Relaxed structures: Pt2AuTe3

In Pt2AuTe3, one Te atom in 18 was replaced by S or Se. All runs used one cell of 36 atoms, in which the atoms and the lattice relaxed.

S substituting for Te in Pt2AuTe3 (P-3m1), 1 in 18, relaxed in r2SCAN:
36
Lattice="7.745 -0.0826 5.0707 -4.0687 6.7529 5.2629 -4.0582 -6.9 5.4672" pbc="T T T"
Te -0.132 -2.489 3.878
Te -2.208 1.18 3.933
S 1.805 1.044 4.167
Pt 3.689 -0.02 5.152
Pt 1.838 3.2 5.161
Pt -2.064 -3.473 5.35
Pt -0.051 -0.024 5.271
Pt -2.104 3.389 5.311
Pt -4.027 -0.055 5.36
Te 5.667 -1.181 6.39
Te 1.979 -1.311 6.644
Te -2.032 -1.185 6.586
Te -0.13 2.382 6.674
Te -1.963 5.626 6.656
Te -3.985 -4.455 6.837
Au 3.849 2.213 6.869
Au -0.088 -4.628 7.015
Au -4.068 2.225 7.041
Au -0.287 4.437 8.746
Au 3.691 -2.439 8.752
Au -4.205 -2.477 8.971
Te 3.653 4.273 9.007
Te 1.496 -5.79 9.15
Te -0.283 -2.682 9.169
Te -2.365 1.019 9.164
Te 1.748 0.989 9.161
Te -6.15 1.001 9.359
Pt 1.69 3.272 10.42
Pt 3.656 -6.96 10.54
Pt 1.749 -3.59 10.527
Pt -0.246 -0.197 10.5
Pt -2.22 3.255 10.498
Pt -4.193 -0.171 10.616
Te -2.232 -1.391 11.832
Te -0.243 2.24 11.845
Te 1.892 -1.364 11.861

S substituting for Te in Pt2AuTe3 (P-3m1), 1 in 18, relaxed in PBEsol:
36
Lattice="7.7186 -0.0467 5.0349 -3.9648 6.7139 5.1353 -3.9515 -6.7845 5.2398" pbc="T T T"
Te -0.061 -2.388 3.729
Te -2.1 1.201 3.79
S 1.846 1.069 4.039
Pt 0.003 0.009 5.149
Pt 3.698 0.024 5.061
Pt 1.871 3.187 5.071
Pt -1.978 -3.399 5.174
Pt -3.926 -0.023 5.187
Pt -2.028 3.392 5.189
Te 5.631 -1.141 6.357
Te 1.995 -1.263 6.546
Te -1.984 -1.155 6.475
Te -1.919 5.618 6.544
Te -3.884 -4.397 6.642
Te -0.088 2.368 6.573
Au -0.029 -4.539 6.788
Au -3.981 2.227 6.835
Au 3.853 2.217 6.757
Au 3.788 -2.333 8.57
Au -0.138 4.476 8.559
Au -4.019 -2.363 8.701
Te 3.744 4.32 8.813
Te 1.623 -5.657 8.854
Te -0.149 -2.557 8.888
Te -2.182 1.078 8.883
Te 1.883 1.072 8.892
Te -5.916 1.091 8.977
Pt -0.122 -0.129 10.244
Pt -2.063 3.303 10.226
Pt 1.793 3.312 10.209
Pt 3.738 -6.8 10.261
Pt 1.857 -3.486 10.268
Pt -4.024 -0.089 10.307
Te -2.127 -1.331 11.584
Te 1.965 -1.284 11.631
Te -0.132 2.26 11.605

Se substituting for Te in Pt2AuTe3 (P-3m1), 1 in 18, relaxed in r2SCAN:
36
Lattice="7.7922 -0.0625 5.1012 -4.0475 6.7813 5.2511 -4.0442 -6.9007 5.413" pbc="T T T"
Te -0.109 -2.476 3.888
Te -2.192 1.172 3.92
Se 1.86 1.074 4.041
Pt 3.779 -0.029 5.167
Pt 1.871 3.283 5.172
Pt -2.053 -3.472 5.328
Pt -4.025 -0.05 5.333
Pt -0.064 -0.035 5.267
Pt -2.078 3.391 5.283
Te 5.733 -1.191 6.431
Te 2.009 -1.28 6.62
Te -2.057 -1.195 6.593
Te -0.095 2.386 6.637
Te -1.944 5.627 6.625
Te -3.994 -4.464 6.777
Au 3.874 2.229 6.868
Au -0.063 -4.613 6.995
Au -4.045 2.238 7.013
Au -0.22 4.46 8.74
Au 3.747 -2.409 8.751
Au -4.162 -2.434 8.921
Te 3.726 4.309 9.017
Te 1.589 -5.764 9.139
Te 1.817 1.034 9.146
Te -2.307 1.064 9.149
Te -0.222 -2.615 9.15
Te -6.09 1.043 9.301
Pt 1.761 3.307 10.422
Pt 3.73 -6.949 10.512
Pt 1.795 -3.557 10.508
Pt -0.195 -0.149 10.488
Pt -2.165 3.299 10.484
Pt -4.146 -0.128 10.579
Te -2.2 -1.335 11.828
Te 1.93 -1.331 11.848
Te -0.186 2.284 11.833

Se substituting for Te in Pt2AuTe3 (P-3m1), 1 in 18, relaxed in PBEsol:
36
Lattice="7.7629 -0.0287 5.0591 -3.9478 6.7428 5.1232 -3.9407 -6.788 5.189" pbc="T T T"
Te -0.04 -2.384 3.735
Te -2.088 1.193 3.77
Se 1.917 1.108 3.896
Pt -0.01 -0.001 5.133
Pt 3.792 0.01 5.075
Pt 1.905 3.276 5.083
Pt -1.972 -3.4 5.152
Pt -3.927 -0.016 5.157
Pt -2.003 3.392 5.157
Te 5.693 -1.159 6.4
Te -2.011 -1.165 6.475
Te 2.019 -1.229 6.511
Te -0.052 2.365 6.526
Te -1.899 5.612 6.517
Te -3.899 -4.406 6.583
Au -0.018 -4.534 6.78
Au -3.959 2.24 6.806
Au 3.874 2.232 6.751
Au 3.835 -2.307 8.565
Au -0.085 4.491 8.554
Au -3.982 -2.322 8.65
Te 1.713 -5.634 8.846
Te 3.809 4.358 8.821
Te -0.093 -2.491 8.866
Te -5.868 1.127 8.928
Te -2.135 1.119 8.869
Te 1.944 1.115 8.871
Pt 3.805 -6.797 10.24
Pt 1.894 -3.452 10.247
Pt -0.078 -0.081 10.23
Pt -2.023 3.339 10.218
Pt 1.856 3.343 10.207
Pt -3.986 -0.052 10.274
Te -2.101 -1.275 11.584
Te 1.996 -1.248 11.612
Te -0.082 2.303 11.594
